Trigonal CdSn3S2Se2 from first principles

The starting structure is that of Pb3CdSe4 (R-3m), with half of the Se replaced by S and Pb replaced by Sn in one ordered arrangement.

Method
The geometry is from LDA (VASP, 450 eV cutoff) under symmetry constraints. Single-point runs followed with r2SCAN (VASP). Values from the machine-learned potential PET-OMat-S follow a separate relaxation.

Computing times, on virtual CPUs of a shared server
Method | k-points | One run
LDA (VASP) | 11×11×11 | 3.2 min on 4 CPUs
r2SCAN (VASP) | 11×11×11 | 8.4 min on 6 CPUs
PET-OMat-S | n/a | under 1 s on 1 CPU
One run is the wall time to compute the 8-atom cell from scratch, at fixed geometry with those k-points, plus any analysis of its bands, orbitals and charges, which differs between methods.

A machine-learned potential finds that this structure, once disturbed, distorts and gains at least 7 meV per atom. The formation energy's elemental references include the S8 molecule.

Structure
The crystal is trigonal (R-3m). Its primitive cell in JSON:
{"lattice_angstrom": [[2.0292, 3.5147, 0.0], [-2.0292, 3.5147, 0.0], [0.0, -2.3432, 13.1372]], "species": ["S", "S", "Se", "Se", "Cd", "Sn", "Sn", "Sn"], "fractional": [[0.6308, 0.6308, 0.8924], [0.3692, 0.3692, 0.1076], [0.8781, 0.8781, 0.6344], [0.1219, 0.1219, 0.3656], [0.0, 0.0, 0.0], [0.7439, 0.7439, 0.2318], [0.5, 0.5, 0.5], [0.2561, 0.2561, 0.7682]]}

Cd has 6 S at 2.74 Å.

Stability
At 0 K, PET-OMat-S finds a vibration that is very soft or unstable.

Properties
Band gap (eV): LDA gives 0.00, r2SCAN gives 0.10
Formation energy (eV/atom): LDA gives −0.475, PET-OMat-S gives −0.435
Volume per atom (Å³): LDA gives 23.42, PET-OMat-S gives 25.31
Bulk modulus (GPa): PET-OMat-S gives 54

It has no band gap in LDA.